Relaxed structures: Au5Sn

In Au5Sn, one Sn atom in 4 was replaced by Ca, Sc or Rh. All runs used one cell of 24 atoms, in which the atoms and the lattice relaxed.

Au5Sn (R32), relaxed in SG4 (VASP):
{"group": "R32", "cell": {"a": 5.087, "c": 14.272}, "sites": [["Au", "6c", 0, 0, 0.1699], ["Au", "9d", 0, 0.6721, 0], ["Sn", "3b", 0, 0, 0.5]]}

Ca substituting for Sn in Au5Sn (R32), 1 in 4, relaxed in r2SCAN (our DFT code):
{"group": "R32", "cell": {"a": 10.323, "c": 14.469}, "sites": [["Au", "6c", 0, 0, 0.1696], ["Au", "9d", 0, 0.161, 0], ["Au", "9d", 0, 0.6457, 0], ["Au", "18f", 0.0007, 0.4978, 0.8274], ["Au", "18f", 0.008, 0.1751, 0.6697], ["Ca", "3b", 0, 0, 0.5], ["Sn", "9e", 0, 0.5068, 0.5]]}

Ca substituting for Sn in Au5Sn (R32), 1 in 4, relaxed in PBEsol (our DFT code):
{"group": "R32", "cell": {"a": 10.199, "c": 14.358}, "sites": [["Au", "6c", 0, 0, 0.1696], ["Au", "9d", 0, 0.1623, 0], ["Au", "9d", 0, 0.654, 0], ["Au", "18f", 0.0003, 0.4986, 0.828], ["Au", "18f", 0.0024, 0.1713, 0.6691], ["Ca", "3b", 0, 0, 0.5], ["Sn", "9e", 0, 0.504, 0.5]]}

Ca substituting for Sn in Au5Sn (R32), 1 in 4, relaxed in SG4 (VASP):
{"group": "R32", "cell": {"a": 10.183, "c": 14.331}, "sites": [["Au", "6c", 0, 0, 0.1696], ["Au", "9d", 0, 0.1626, 0], ["Au", "9d", 0, 0.6554, 0], ["Au", "18f", 0.0006, 0.4989, 0.8283], ["Au", "18f", 0.0017, 0.1709, 0.6691], ["Ca", "3b", 0, 0, 0.5], ["Sn", "9e", 0, 0.5034, 0.5]]}

Ca substituting for Sn in Au5Sn (R32), 1 in 4, relaxed in r2SCAN+SOC (our DFT code):
{"group": "R32", "cell": {"a": 10.301, "c": 14.412}, "sites": [["Au", "6c", 0, 0, 0.1699], ["Au", "9d", 0, 0.1603, 0], ["Au", "9d", 0, 0.642, 0], ["Au", "18f", 0.001, 0.4975, 0.8269], ["Au", "18f", 0.0101, 0.1767, 0.6702], ["Ca", "3b", 0, 0, 0.5], ["Sn", "9e", 0, 0.5082, 0.5]]}

Ca substituting for Sn in Au5Sn (R32), 1 in 4, relaxed in HSE06 (our DFT code):
{"group": "R32", "cell": {"a": 10.32, "c": 14.476}, "sites": [["Au", "6c", 0, 0, 0.1689], ["Au", "9d", 0, 0.1625, 0], ["Au", "9d", 0, 0.6527, 0], ["Au", "18f", 0.0008, 0.4988, 0.828], ["Au", "18f", 0.0036, 0.1725, 0.6699], ["Ca", "3b", 0, 0, 0.5], ["Sn", "9e", 0, 0.5044, 0.5]]}

Sc substituting for Sn in Au5Sn (R32), 1 in 4, relaxed in r2SCAN (our DFT code):
{"group": "R32", "cell": {"a": 10.217, "c": 14.547}, "sites": [["Au", "6c", 0, 0, 0.1703], ["Au", "9d", 0, 0.1662, 0], ["Au", "9d", 0, 0.6699, 0], ["Au", "18f", 0.006, 0.5031, 0.1702], ["Au", "18f", 0.0093, 0.1691, 0.3356], ["Sc", "3b", 0, 0, 0.5], ["Sn", "9e", 0, 0.4986, 0.5]]}

Sc substituting for Sn in Au5Sn (R32), 1 in 4, relaxed in PBEsol (our DFT code):
{"group": "R32", "cell": {"a": 10.124, "c": 14.385}, "sites": [["Au", "6c", 0, 0, 0.1701], ["Au", "9d", 0, 0.1654, 0], ["Au", "9d", 0, 0.6678, 0], ["Au", "18f", 0.0054, 0.5027, 0.1705], ["Au", "18f", 0.0079, 0.1691, 0.3351], ["Sc", "3b", 0, 0, 0.5], ["Sn", "9e", 0, 0.499, 0.5]]}

Sc substituting for Sn in Au5Sn (R32), 1 in 4, relaxed in SG4 (VASP):
{"group": "R32", "cell": {"a": 10.109, "c": 14.353}, "sites": [["Au", "6c", 0, 0, 0.1698], ["Au", "9d", 0, 0.1653, 0], ["Au", "9d", 0, 0.6666, 0], ["Au", "18f", 0.0049, 0.5024, 0.1703], ["Au", "18f", 0.0065, 0.1687, 0.3347], ["Sc", "3b", 0, 0, 0.5], ["Sn", "9e", 0, 0.4993, 0.5]]}

Sc substituting for Sn in Au5Sn (R32), 1 in 4, relaxed in r2SCAN+SOC (our DFT code):
{"group": "R32", "cell": {"a": 10.186, "c": 14.497}, "sites": [["Au", "6c", 0, 0, 0.1704], ["Au", "9d", 0, 0.166, 0], ["Au", "9d", 0, 0.67, 0], ["Au", "18f", 0.0061, 0.5031, 0.1706], ["Au", "18f", 0.01, 0.1695, 0.3354], ["Sc", "3b", 0, 0, 0.5], ["Sn", "9e", 0, 0.4987, 0.5]]}

Sc substituting for Sn in Au5Sn (R32), 1 in 4, relaxed in HSE06 (our DFT code):
{"group": "R32", "cell": {"a": 10.224, "c": 14.515}, "sites": [["Au", "6c", 0, 0, 0.1696], ["Au", "9d", 0, 0.1656, 0], ["Au", "9d", 0, 0.6664, 0], ["Au", "18f", 0.0056, 0.5027, 0.1701], ["Au", "18f", 0.0058, 0.1681, 0.3348], ["Sc", "3b", 0, 0, 0.5], ["Sn", "9e", 0, 0.4991, 0.5]]}

Rh substituting for Sn in Au5Sn (R32), 1 in 4, relaxed in r2SCAN (our DFT code):
{"group": "R32", "cell": {"a": 10.151, "c": 14.524}, "sites": [["Au", "6c", 0, 0, 0.169], ["Au", "9d", 0, 0.1658, 0], ["Au", "9d", 0, 0.666, 0], ["Au", "18f", 0.0009, 0.1647, 0.336], ["Au", "18f", 0.0076, 0.5041, 0.1672], ["Rh", "3b", 0, 0, 0.5], ["Sn", "9e", 0, 0.4986, 0.5]]}

Rh substituting for Sn in Au5Sn (R32), 1 in 4, relaxed in PBEsol (our DFT code):
{"group": "R32", "cell": {"a": 10.069, "c": 14.344}, "sites": [["Au", "6c", 0, 0, 0.1692], ["Au", "9d", 0, 0.1656, 0], ["Au", "9d", 0, 0.6661, 0], ["Au", "18f", 0.0022, 0.1655, 0.3357], ["Au", "18f", 0.0073, 0.5039, 0.1676], ["Rh", "3b", 0, 0, 0.5], ["Sn", "9e", 0, 0.4986, 0.5]]}

Rh substituting for Sn in Au5Sn (R32), 1 in 4, relaxed in SG4 (VASP):
{"group": "R32", "cell": {"a": 10.057, "c": 14.3}, "sites": [["Au", "6c", 0, 0, 0.1689], ["Au", "9d", 0, 0.1657, 0], ["Au", "9d", 0, 0.666, 0], ["Au", "18f", 0.0019, 0.1654, 0.3355], ["Au", "18f", 0.007, 0.5037, 0.1675], ["Rh", "3b", 0, 0, 0.5], ["Sn", "9e", 0, 0.4987, 0.5]]}

Rh substituting for Sn in Au5Sn (R32), 1 in 4, relaxed in r2SCAN+SOC (our DFT code):
{"group": "R32", "cell": {"a": 10.129, "c": 14.452}, "sites": [["Au", "6c", 0, 0, 0.169], ["Au", "9d", 0, 0.1657, 0], ["Au", "9d", 0, 0.666, 0], ["Au", "18f", 0.0014, 0.165, 0.3358], ["Au", "18f", 0.0076, 0.504, 0.1673], ["Rh", "3b", 0, 0, 0.5], ["Sn", "9e", 0, 0.4987, 0.5]]}

Rh substituting for Sn in Au5Sn (R32), 1 in 4, relaxed in HSE06 (our DFT code):
{"group": "R32", "cell": {"a": 10.163, "c": 14.472}, "sites": [["Au", "6c", 0, 0, 0.168], ["Au", "9d", 0, 0.1659, 0], ["Au", "9d", 0, 0.6652, 0], ["Au", "18f", 0.0001, 0.1642, 0.3354], ["Au", "18f", 0.0079, 0.5042, 0.1672], ["Rh", "3b", 0, 0, 0.5], ["Sn", "9e", 0, 0.4989, 0.5]]}
